Relaxed structures: Pt3Sn

In Pt3Sn, every Sn atom was replaced by Zn, Y or In. Each began in the structure of Pt3Sn, and the atoms and the lattice relaxed within its symmetry.

Pt3Zn (Pm-3m), held on the lattice of Pt3Sn, relaxed in PBE (Quantum ESPRESSO):
{"group": "Pm-3m", "cell": {"a": 4.061}, "sites": [["Pt", "3c", 0, 0.5, 0.5], ["Zn", "1a", 0, 0, 0]]}
